Relaxed structures: AgCu2

In AgCu2, one Cu atom in 24 (site 3 of 6) was replaced by Fe, Co or Zn. All runs used one cell of 36 atoms, in which the atoms and the lattice relaxed.

AgCu2 (Cm), relaxed in r2SCAN:
{"group": "Cm", "cell": {"a": 3.946, "b": 3.943, "c": 15.642, "beta": 97.15}, "sites": [["Ag", "2a", 0.0578, 0.5, 0.1163], ["Ag", "2a", 0.1282, 0, 0.2561], ["Ag", "2a", 0.2471, 0, 0.4937], ["Cu", "2a", 0.1876, 0.5, 0.3748], ["Cu", "2a", 0.3069, 0.5, 0.6131], ["Cu", "2a", 0.3547, 0, 0.7091], ["Cu", "2a", 0.4025, 0.5, 0.8051], ["Cu", "2a", 0.4503, 0, 0.9011], ["Cu", "2a", 0.4981, 0.5, 0.9971]]}

AgCu2 (Cm), relaxed in PBEsol:
{"group": "Cm", "cell": {"a": 3.899, "b": 3.893, "c": 15.704, "beta": 97.04}, "sites": [["Ag", "2a", 0.0589, 0.5, 0.1182], ["Ag", "2a", 0.1281, 0, 0.2558], ["Ag", "2a", 0.2462, 0, 0.492], ["Cu", "2a", 0.187, 0.5, 0.3738], ["Cu", "2a", 0.3056, 0.5, 0.6107], ["Cu", "2a", 0.3541, 0, 0.708], ["Cu", "2a", 0.4026, 0.5, 0.8053], ["Cu", "2a", 0.4511, 0, 0.9026], ["Cu", "2a", 0.4996, 0.5, 0.9999]]}

AgCu2 (Cm), relaxed in HSE06:
{"group": "Cm", "cell": {"a": 3.948, "b": 3.954, "c": 16.206, "beta": 96.99}, "sites": [["Ag", "2a", 0.2543, 0.5, 0.5084], ["Ag", "2a", 0.3721, 0.5, 0.7442], ["Ag", "2a", 0.4405, 0, 0.8811], ["Cu", "2a", 0.0484, 0.5, 0.0969], ["Cu", "2a", 0.0973, 0, 0.1946], ["Cu", "2a", 0.1463, 0.5, 0.2925], ["Cu", "2a", 0.1953, 0, 0.3904], ["Cu", "2a", 0.3132, 0, 0.6263], ["Cu", "2a", 0.4994, 0.5, 0.9991]]}

Fe substituting for Cu (site 3 of 6) in AgCu2 (Cm), 1 in 24, spin-polarized, relaxed in r2SCAN:
36
Lattice="-0.0006 -5.5899 -0.0053 5.5899 0.0006 0.0053 -1.3827 -1.3827 15.5132" pbc="T T T"
Cu 2.801 -2.788 0.026
Cu 5.579 -2.792 0.048
Cu 2.797 -0.01 0.048
Cu 5.584 -0.006 0.064
Cu 1.41 -4.179 1.51
Cu 4.173 -4.185 1.528
Cu 1.404 -1.417 1.528
Cu 4.179 -1.41 1.547
Cu 0.006 -5.584 2.965
Cu 2.777 -5.59 3.008
Cu -0.001 -2.812 3.008
Cu 2.786 -2.803 3.04
Cu 1.377 -4.212 4.51
Cu 4.2 -4.219 4.495
Cu 1.371 -1.389 4.495
Cu 4.211 -1.378 4.48
Cu -0.008 -5.597 6.01
Cu 2.803 -5.596 5.996
Cu -0.007 -2.787 5.996
Fe 2.825 -2.764 5.985
Ag 1.411 -4.178 7.84
Ag 4.214 -4.179 7.874
Ag 1.411 -1.375 7.874
Ag 4.214 -1.376 7.905
Cu 0.032 -5.558 9.718
Cu 2.796 -5.558 9.711
Cu 0.031 -2.793 9.711
Cu 2.797 -2.792 9.71
Ag 4.208 -1.382 11.535
Ag 1.413 -4.177 11.563
Ag 4.207 -4.176 11.553
Ag 1.413 -1.382 11.553
Ag 0.011 -5.578 13.718
Ag 2.812 -5.58 13.713
Ag 0.01 -2.778 13.713
Ag 2.812 -2.777 13.711

Fe substituting for Cu (site 3 of 6) in AgCu2 (Cm), 1 in 24, spin-polarized, relaxed in PBEsol:
36
Lattice="-0.0023 -5.527 -0.003 5.527 0.0023 0.003 -1.3739 -1.3739 15.509" pbc="T T T"
Cu -0.003 -5.528 0.02
Cu -0.002 -2.761 0.008
Cu 2.766 0.001 0.011
Cu 1.395 -4.129 1.506
Cu 4.131 -4.128 1.51
Cu 1.397 -1.394 1.51
Cu 4.132 -1.393 1.519
Cu 0.001 -5.523 2.974
Cu 2.761 -5.522 3.014
Cu 0.003 -2.764 3.014
Cu 2.761 -2.763 3.05
Cu 1.367 -4.158 4.524
Cu 4.16 -4.154 4.519
Cu 1.37 -1.365 4.519
Cu 4.161 -1.364 4.518
Cu -0.003 -5.528 6.041
Cu 2.766 -5.525 6.029
Cu 0 -2.758 6.029
Fe 2.767 -2.758 6.002
Ag 1.381 -4.143 7.875
Ag 4.147 -4.14 7.883
Ag 1.385 -1.378 7.883
Ag 4.15 -1.374 7.888
Cu 0.005 -5.52 9.722
Cu 2.763 -5.518 9.714
Cu 0.006 -2.761 9.714
Cu 2.765 -2.76 9.717
Ag 1.386 -4.139 11.547
Ag 4.149 -4.137 11.549
Ag 1.387 -1.375 11.549
Ag 4.15 -1.374 11.543
Ag 0.004 -5.521 13.682
Ag 2.772 -5.52 13.679
Ag 0.005 -2.753 13.679
Ag 2.772 -2.752 13.683
Cu 1.391 -4.134 15.497

Co substituting for Cu (site 3 of 6) in AgCu2 (Cm), 1 in 24, spin-polarized, relaxed in r2SCAN:
36
Lattice="-0.0031 -5.5456 -0.0019 5.5456 0.0031 0.0019 -1.382 -1.382 15.727" pbc="T T T"
Cu -0.003 -5.545 0.031
Cu 2.77 -5.543 0.032
Cu -0.001 -2.772 0.032
Cu 2.771 -2.771 0.03
Cu 1.387 -4.156 1.543
Cu 4.155 -4.154 1.544
Cu 1.388 -1.387 1.544
Cu 4.157 -1.386 1.544
Cu -0.002 -5.545 3.047
Cu 2.771 -5.544 3.053
Cu -0.001 -2.772 3.053
Cu 2.773 -2.77 3.058
Cu 1.384 -4.159 4.57
Cu 4.159 -4.158 4.571
Cu 1.385 -1.383 4.571
Cu 4.162 -1.381 4.574
Cu -0.001 -5.544 6.089
Cu 2.771 -5.542 6.096
Cu 0.001 -2.772 6.096
Co 2.774 -2.769 6.107
Ag 1.383 -4.159 7.979
Ag 4.162 -4.157 7.981
Ag 1.385 -1.38 7.981
Ag 4.164 -1.378 7.982
Cu 0.001 -5.542 9.847
Cu 2.772 -5.54 9.844
Cu 0.002 -2.77 9.844
Cu 2.774 -2.769 9.84
Ag 1.388 -4.154 11.703
Ag 4.16 -4.153 11.705
Ag 1.39 -1.382 11.705
Ag 4.162 -1.381 11.704
Ag 0.002 -5.541 13.89
Ag 2.775 -5.539 13.892
Ag 0.003 -2.768 13.892
Ag 2.776 -2.766 13.894

Co substituting for Cu (site 3 of 6) in AgCu2 (Cm), 1 in 24, spin-polarized, relaxed in PBEsol:
36
Lattice="-0.0089 -5.5191 -0.0026 5.5191 0.0089 0.0026 -1.3746 -1.3746 15.4994" pbc="T T T"
Cu -0.005 -2.758 0.01
Cu 2.756 -2.754 0.005
Cu 0 0 0.008
Cu 2.761 0.004 0.012
Cu 1.376 -4.134 1.513
Cu 4.131 -4.13 1.518
Cu 1.38 -1.379 1.518
Cu 4.136 -1.374 1.524
Cu -0.006 -5.516 3.023
Cu 2.749 -5.512 3.026
Cu -0.001 -2.761 3.026
Cu 2.754 -2.757 3.032
Cu 1.381 -4.13 4.539
Cu 4.129 -4.127 4.534
Cu 1.383 -1.381 4.534
Cu 4.132 -1.378 4.53
Cu -0.01 -5.52 6.02
Cu 2.755 -5.515 6.031
Cu -0.005 -2.755 6.031
Co 2.761 -2.749 6.008
Ag 1.379 -4.131 7.856
Ag 4.136 -4.128 7.863
Ag 1.382 -1.374 7.863
Ag 4.139 -1.371 7.868
Cu -0.002 -5.513 9.697
Cu 2.754 -5.508 9.694
Cu 0.002 -2.756 9.694
Cu 2.758 -2.752 9.699
Ag 1.379 -4.131 11.528
Ag 4.138 -4.127 11.532
Ag 1.383 -1.372 11.532
Ag 4.143 -1.368 11.529
Ag -0.002 -5.512 13.667
Ag 2.758 -5.508 13.668
Ag 0.003 -2.752 13.668
Ag 2.762 -2.748 13.67

Zn substituting for Cu (site 3 of 6) in AgCu2 (Cm), 1 in 24, relaxed in r2SCAN:
36
Lattice="0.008 -5.5629 -0.0013 5.5629 -0.008 0.0013 -1.3851 -1.3851 15.6761" pbc="T T T"
Cu 0.007 -5.564 0.047
Cu 2.79 -5.568 0.035
Cu 0.003 -2.781 0.035
Cu 2.786 -2.785 0.024
Cu 1.407 -4.164 1.536
Cu 4.169 -4.168 1.538
Cu 1.403 -1.402 1.538
Cu 4.165 -1.406 1.54
Cu 0.009 -5.562 3.006
Cu 2.79 -5.566 3.038
Cu 0.005 -2.781 3.038
Cu 2.785 -2.786 3.061
Cu 1.377 -4.194 4.54
Cu 4.2 -4.198 4.54
Cu 1.373 -1.371 4.54
Cu 4.195 -1.376 4.539
Cu 0.009 -5.562 6.084
Cu 2.792 -5.566 6.063
Cu 0.005 -2.779 6.063
Zn 2.787 -2.784 6.057
Ag 1.397 -4.174 7.959
Ag 4.183 -4.178 7.962
Ag 1.393 -1.388 7.962
Ag 4.179 -1.392 7.965
Cu 0.012 -5.559 9.823
Cu 2.791 -5.563 9.821
Cu 0.008 -2.78 9.821
Cu 2.787 -2.784 9.824
Ag 1.4 -4.171 11.676
Ag 4.181 -4.176 11.675
Ag 1.395 -1.39 11.675
Ag 4.177 -1.394 11.673
Ag 0.01 -5.561 13.855
Ag 2.794 -5.565 13.853
Ag 0.006 -2.777 13.853
Ag 2.79 -2.781 13.853

Zn substituting for Cu (site 3 of 6) in AgCu2 (Cm), 1 in 24, relaxed in PBEsol:
36
Lattice="0.0081 -5.5092 -0.0015 5.5092 -0.0081 0.0015 -1.3709 -1.3709 15.655" pbc="T T T"
Cu 0.008 -5.509 0.006
Cu 1.392 -4.125 1.513
Cu 4.13 -4.129 1.514
Cu 1.388 -1.387 1.514
Cu 4.126 -1.391 1.515
Cu 0.009 -5.508 3.001
Cu 2.763 -5.513 3.03
Cu 0.005 -2.754 3.03
Cu 2.759 -2.758 3.049
Cu 1.366 -4.151 4.548
Cu 4.157 -4.155 4.549
Cu 1.362 -1.36 4.549
Cu 4.153 -1.365 4.55
Cu 0.009 -5.508 6.107
Cu 2.764 -5.512 6.089
Cu 0.005 -2.753 6.089
Zn 2.76 -2.757 6.087
Ag 1.384 -4.134 7.971
Ag 4.143 -4.138 7.974
Ag 1.379 -1.374 7.974
Ag 4.139 -1.378 7.976
Cu 0.012 -5.505 9.825
Cu 2.765 -5.509 9.822
Cu 0.008 -2.753 9.822
Cu 2.761 -2.757 9.824
Ag 1.387 -4.13 11.665
Ag 4.141 -4.135 11.664
Ag 1.383 -1.376 11.664
Ag 4.137 -1.38 11.662
Ag 0.011 -5.506 13.808
Ag 2.768 -5.51 13.807
Ag 2.764 -2.753 13.809
Ag 0.007 -2.749 13.807
Cu 1.388 -4.129 15.642
Cu -1.367 -4.125 15.652
Cu 1.384 -1.375 15.653

Zn substituting for Cu (site 3 of 6) in AgCu2 (Cm), 1 in 24, relaxed in HSE06:
36
Lattice="0.0334 -5.6012 -0.0036 5.6012 -0.0334 0.0036 -1.3818 -1.3818 16.063" pbc="T T T"
Cu 1.434 -4.201 1.543
Cu 4.221 -4.218 1.546
Cu 1.416 -1.414 1.546
Cu 4.203 -1.431 1.549
Cu 0.035 -5.599 3.079
Cu 2.836 -5.616 3.103
Cu 0.019 -2.799 3.103
Cu 2.819 -2.816 3.125
Cu 1.41 -4.225 4.668
Cu 4.246 -4.241 4.67
Cu 1.393 -1.388 4.67
Cu 4.23 -1.405 4.672
Cu 0.037 -5.598 6.277
Cu 2.837 -5.615 6.262
Cu 0.02 -2.797 6.262
Zn 2.821 -2.814 6.258
Ag 1.428 -4.207 8.189
Ag 4.233 -4.223 8.191
Ag 1.412 -1.401 8.191
Ag 4.218 -1.417 8.194
Cu 0.04 -5.594 10.084
Cu 2.84 -5.611 10.083
Cu 0.024 -2.795 10.083
Cu 2.823 -2.812 10.088
Ag 1.433 -4.201 11.971
Ag 4.234 -4.219 11.972
Ag 1.416 -1.401 11.972
Ag 4.216 -1.418 11.972
Ag 0.042 -5.593 14.158
Ag 2.844 -5.609 14.158
Ag 0.026 -2.79 14.158
Ag 2.828 -2.806 14.16
Cu 1.437 -4.198 16.036
Cu 4.236 -4.215 16.048
Cu 1.42 -1.398 16.048
Cu -1.381 -1.381 16.054
